Relaxed structures: Zr3S2Se4

In Zr3S2Se4, a fraction x of the Se atoms was replaced by Te. Every composition used one cell of 9 atoms with 4 of these sites, and the atoms and the lattice relaxed.

Zr3S2Se4 (R3), relaxed in rev-vdW-DF2 (VASP):
{"group": "R3", "cell": {"a": 6.456, "c": 18.167}, "sites": [["S", "3a", 0, 0, 0.2528], ["S", "3a", 0, 0, 0.9195], ["Se", "3a", 0, 0, 0.5764], ["Se", "9b", 0.0005, 0.6698, 0.7535], ["Zr", "9b", 0.0038, 0.3334, 0.997]]}

Zr3S2TeSe3 (P1), relaxed in r2SCAN+D3(BJ) (VASP):
9
Lattice="3.3061 1.8411 6.248 -3.2405 1.8384 6.2135 0.0304 -3.83 6.2776" pbc="T T T"
S -0.036 0.01 1.449
Zr -1.057 -1.934 6.349
Zr -1.103 1.863 6.313
Se 0.033 -0.009 7.874
Te 1.159 -2.024 10.729
Se -2.121 -0.097 10.971
Se 1.18 1.78 10.972
Zr -0.985 1.763 12.572
S 0.074 -0.115 13.942

Zr3S2TeSe3 (P1), relaxed in rev-vdW-DF2 (VASP):
9
Lattice="3.2839 1.8339 6.2144 -3.2247 1.8314 6.1831 0.0275 -3.8042 6.2421" pbc="T T T"
S -0.033 0.01 1.472
Zr -1.054 -1.919 6.317
Zr -1.099 1.856 6.282
Se 0.03 -0.008 7.868
Te 1.147 -2.005 10.64
Se -2.115 -0.088 10.875
Se 1.166 1.777 10.876
Zr -0.984 1.76 12.511
S 0.067 -0.107 13.9

Zr3S2Te2Se2 (P1), relaxed in rev-vdW-DF2 (VASP):
9
Lattice="3.1382 1.8909 6.3182 -3.4141 1.8948 6.4653 -0.1346 -3.7934 6.3943" pbc="T T T"
S 0.045 0.024 1.436
Te -0.076 -0.02 8.284
Te -2.533 0.031 11
Se 0.768 -1.942 11.211
Se 0.832 1.891 11.209
Zr 1.849 -0.062 12.81
Zr -1.377 -1.873 12.864
Zr -1.288 1.916 12.853
S -0.273 -0.004 14.222

Zr3S2Te3Se (P1), relaxed in rev-vdW-DF2 (VASP):
9
Lattice="3.2432 2.011 6.4837 -3.3653 2.0161 6.5474 -0.0566 -3.7067 6.4166" pbc="T T T"
S 0.04 -0.026 1.451
Te -0.044 0.049 8.382
Te -2.378 0.277 11.19
Te 1.02 2.161 11.189
Se 0.948 -1.705 11.412
Zr -1.219 -1.635 13.053
Zr 2.031 0.119 13.054
Zr -1.168 2.143 13.088
S -0.124 0.219 14.419

Zr3S2Te4 (R3), relaxed in rev-vdW-DF2 (VASP):
{"group": "R3", "cell": {"a": 6.656, "c": 19.652}, "sites": [["S", "3a", 0, 0, 0.2583], ["S", "3a", 0, 0, 0.9252], ["Te", "3a", 0, 0, 0.5702], ["Te", "9b", 0.0022, 0.6753, 0.7561], ["Zr", "9b", 0.0124, 0.3339, 0.9927]]}
